Computed properties of Zr4LiC2Bi (P-6m2)

Zr4LiC2Bi was modelled from Zr4ZnC2Bi (P-6m2) by replacing Zn by Li.

r2SCAN: meta-GGA DFT (VASP), gave the structure
PBEsol: plane-wave DFT (VASP), relaxed for itself
MACE-MPA-0: machine-learned potential, relaxed for itself

Computing times, on virtual CPUs of a shared Intel Xeon server
Method | k-points | One run
r2SCAN (VASP) | 12×12×3 | 5.6 min on 4 CPUs
PBEsol (VASP) | 12×12×3 | 2.2 min on 1 CPU
HSE06 (VASP) | 10×10×2 | 8.9 min on 16 CPUs
MACE-MPA-0 | n/a | under 1 s on 1 CPU
One run is the wall time to compute the 8-atom cell from scratch, at fixed geometry with those k-points, plus any analysis of its bands, orbitals and charges, which differs between methods. HSE06 (VASP) takes its exact exchange from every second k-point along each axis.

The formation energy's elemental references include diamond-cubic C. Optical values are for the mean permittivity over polarisations, from direct transitions, broadened by 0.1 eV or more, and lack excitons, local fields and phonons. They have a k-mesh of their own (18×18×4), which can leave them a few per cent off. Free electrons have Gaussian fillings of 0.2 eV here, and an assumed damping of 0.1 eV. In tests on known metals, the reflectance of orange or red light was typically 5 points off, but up to 30 in coloured ones such as copper and gold. In tests on known crystals, the index and extinction at 193 nm were typically 0.1 off, and at times 0.6.

The crystal is hexagonal (P-6m2). Its primitive cell in POSCAR format:
Zr4LiC2Bi
1.0
1.6942 0 2.9344
-3.3884 0 0
0 -15.3761 0
C Li Zr Bi
2 1 4 1
Direct
0.6667 0.3333 0.2604
0.6667 0.3333 0.7396
0 0 0
0 0 0.3401
0 0 0.6599
0.3333 0.6667 0.1806
0.3333 0.6667 0.8194
0.3333 0.6667 0.5

Formation energy (eV/atom): r2SCAN gives −0.602, PBEsol gives −0.558, MACE-MPA-0 gives −0.537
Volume per atom (Å³): r2SCAN gives 19.11, PBEsol gives 18.52, MACE-MPA-0 gives 18.51
Reflectance at 589 nm (%): r2SCAN gives 48.5, PBEsol gives 46.7
Refractive index at 589 nm: r2SCAN gives 2.27, PBEsol gives 2.36
Extinction coefficient at 193 nm: r2SCAN gives 1.92, PBEsol gives 2.06
Bulk modulus (GPa): MACE-MPA-0 gives 67

It has no band gap in r2SCAN, and the states at the Fermi level are mainly Zr d. It has none in HSE06 either.

At 0 K, MACE-MPA-0 finds no imaginary vibration in a supercell of 32 atoms.